Relaxed structures: Sr3Al2Hf3O12

One point defect at a time was put into Sr3Al2Hf3O12: O vacancy (site 1 of 4); Al vacancy (site 2 of 2); Hf-on-Al antisite (site 2 of 2). The perfect cell has 40 atoms. Its lattice was held, and the atoms relaxed.

A neutral O vacancy (site 1 of 4) in Sr3Al2Hf3O12 (R3), 40-atom cell, relaxed in r2SCAN:
39
Lattice="4.5843 2.6467 -7.2383 -4.5843 2.6467 -7.2383 0 5.2935 7.2383" pbc="T T T"
O 0.541 6.62 -10.159
O -1.774 4.953 -10.028
O 1.03 3.843 -9.799
Al -0.028 5.33 -8.907
O 1.383 5.627 -7.671
O -0.64 4.038 -7.64
O -0.958 6.484 -7.627
Al 4.51 2.765 -7.225
Hf -2.351 5.052 -6.813
Hf 1.002 7.523 -6.821
Hf 1.166 3.751 -6.639
O -3.002 3.055 -6.449
O 3.209 3.777 -6.394
O -0.299 9.077 -6.402
O 0.713 4.599 -5.011
O -2.168 5.107 -4.842
O 1.158 7.372 -4.829
Sr -2.353 2.784 -4.229
Sr -0.787 8.477 -4.143
Sr 2.99 4.372 -4.026
Al -0.036 5.219 -3.447
Hf -3.284 5.892 -3.282
Hf 2.374 7.639 -3.132
Hf 0.871 1.725 -2.981
O -0.159 3.455 -2.933
O 1.497 5.83 -2.622
O 3.411 7.717 -1.429
O -3.295 6.057 -1.295
O 0.749 1.607 -1.045
Sr -1.257 7.092 -0.676
Sr -0.91 3.277 -0.632
Sr 2.295 5.769 -0.359
O 0.952 4.032 0.728
O -1.51 5.182 0.699
O 0.708 7.077 0.982
Al -0.046 5.176 1.882
O -0.543 3.796 3.117
O -0.835 6.291 3.185
O 1.488 5.275 3.282

A neutral O vacancy (site 1 of 4) in Sr3Al2Hf3O12 (R3), 40-atom cell, relaxed in PBEsol:
39
Lattice="4.5731 2.6403 -7.1943 -4.5731 2.6403 -7.1943 0 5.2806 7.1943" pbc="T T T"
O 0.556 6.653 -10.09
O -1.752 4.98 -9.97
O 1.009 3.861 -9.804
Al -0.024 5.305 -8.875
O -0.626 4.002 -7.599
O 1.399 5.576 -7.63
O -0.926 6.456 -7.563
Al 4.505 2.731 -7.193
Hf -2.318 5.024 -6.753
Hf 0.983 7.477 -6.793
Hf 1.197 3.685 -6.625
O -2.991 3.062 -6.373
O -0.31 9.03 -6.366
O 3.226 3.766 -6.326
O 0.736 4.481 -4.975
O -2.071 5.122 -4.779
O 1.096 7.271 -4.811
Sr -2.334 2.818 -4.16
Sr -0.793 8.466 -4.128
Sr 3 4.395 -4.009
Al -0.058 5.237 -3.463
Hf -3.274 5.92 -3.265
Hf 2.352 7.628 -3.132
Hf 0.878 1.779 -2.986
O -0.199 3.478 -2.867
O 1.499 5.812 -2.622
O 3.284 7.719 -1.377
O -3.339 6.115 -1.283
O 0.756 1.557 -1.063
Sr -1.282 7.067 -0.66
Sr -0.89 3.229 -0.577
Sr 2.29 5.714 -0.387
O 0.972 3.988 0.738
O -1.525 5.157 0.692
O 0.699 6.991 0.956
Al -0.023 5.221 1.857
O -0.544 3.828 3.115
O 1.481 5.307 3.239
O -0.843 6.311 3.179

A neutral Al vacancy (site 2 of 2) in Sr3Al2Hf3O12 (R3), 40-atom cell, spin-polarized, relaxed in r2SCAN:
{"group": "R3", "cell": {"a": 9.169, "c": 21.715}, "sites": [["Al", "3a", 0, 0, 0.0101], ["Al", "3a", 0, 0, 0.2496], ["Al", "3a", 0, 0, 0.5041], ["Hf", "9b", 0.0338, 0.2675, 0.6405], ["Hf", "9b", 0.0511, 0.2649, 0.148], ["O", "9b", 0.0123, 0.1947, 0.5549], ["O", "9b", 0.0198, 0.1903, 0.299], ["O", "9b", 0.0244, 0.226, 0.8], ["O", "9b", 0.0287, 0.1896, 0.0597], ["O", "9b", 0.1561, 0.1375, 0.6713], ["O", "9b", 0.1703, 0.1397, 0.1917], ["O", "9b", 0.185, 0.7163, 0.1276], ["O", "9b", 0.1999, 0.7332, 0.6276], ["Sr", "9b", 0.0973, 0.6981, 0.0246], ["Sr", "9b", 0.1188, 0.7006, 0.5189]]}

A neutral Al vacancy (site 2 of 2) in Sr3Al2Hf3O12 (R3), 40-atom cell, spin-polarized, relaxed in PBEsol:
{"group": "R3", "cell": {"a": 9.146, "c": 21.583}, "sites": [["Al", "3a", 0, 0, 0.0099], ["Al", "3a", 0, 0, 0.2502], ["Al", "3a", 0, 0, 0.5046], ["Hf", "9b", 0.0338, 0.2648, 0.6418], ["Hf", "9b", 0.0506, 0.2661, 0.1485], ["O", "9b", 0.0123, 0.1954, 0.5547], ["O", "9b", 0.0209, 0.1908, 0.2989], ["O", "9b", 0.0247, 0.2241, 0.8011], ["O", "9b", 0.0255, 0.1914, 0.0592], ["O", "9b", 0.1616, 0.1421, 0.6706], ["O", "9b", 0.1702, 0.1396, 0.1911], ["O", "9b", 0.1837, 0.7157, 0.1274], ["O", "9b", 0.198, 0.7308, 0.6272], ["Sr", "9b", 0.0992, 0.7006, 0.024], ["Sr", "9b", 0.1179, 0.7013, 0.5191]]}

A neutral Hf-on-Al antisite (site 2 of 2) in Sr3Al2Hf3O12 (R3), 40-atom cell, spin-polarized, relaxed in r2SCAN:
{"group": "R3", "cell": {"a": 9.169, "c": 21.715}, "sites": [["Al", "3a", 0, 0, 0.0094], ["Al", "3a", 0, 0, 0.2453], ["Al", "3a", 0, 0, 0.504], ["Hf", "3a", 0, 0, 0.7469], ["Hf", "9b", 0.0323, 0.2649, 0.6411], ["Hf", "9b", 0.0442, 0.2635, 0.147], ["O", "9b", 0.0146, 0.1906, 0.5556], ["O", "9b", 0.0201, 0.1911, 0.0602], ["O", "9b", 0.0214, 0.1916, 0.2936], ["O", "9b", 0.0222, 0.2013, 0.7976], ["O", "9b", 0.1671, 0.1437, 0.1867], ["O", "9b", 0.1724, 0.1484, 0.6779], ["O", "9b", 0.1905, 0.7235, 0.1273], ["O", "9b", 0.1989, 0.1303, 0.9619], ["Sr", "9b", 0.105, 0.7023, 0.526], ["Sr", "9b", 0.1081, 0.7068, 0.0232]]}

A neutral Hf-on-Al antisite (site 2 of 2) in Sr3Al2Hf3O12 (R3), 40-atom cell, spin-polarized, relaxed in PBEsol:
{"group": "R3", "cell": {"a": 9.146, "c": 21.583}, "sites": [["Al", "3a", 0, 0, 0.0091], ["Al", "3a", 0, 0, 0.2458], ["Al", "3a", 0, 0, 0.5041], ["Hf", "3a", 0, 0, 0.7469], ["Hf", "9b", 0.0335, 0.2668, 0.6419], ["Hf", "9b", 0.0445, 0.2647, 0.1477], ["O", "9b", 0.0146, 0.1928, 0.5554], ["O", "9b", 0.0188, 0.1934, 0.0596], ["O", "9b", 0.0212, 0.1916, 0.2942], ["O", "9b", 0.0225, 0.201, 0.7976], ["O", "9b", 0.1676, 0.144, 0.1865], ["O", "9b", 0.1727, 0.1481, 0.6777], ["O", "9b", 0.1888, 0.7223, 0.1272], ["O", "9b", 0.1991, 0.1336, 0.9616], ["Sr", "9b", 0.105, 0.7027, 0.5256], ["Sr", "9b", 0.1075, 0.7066, 0.0231]]}
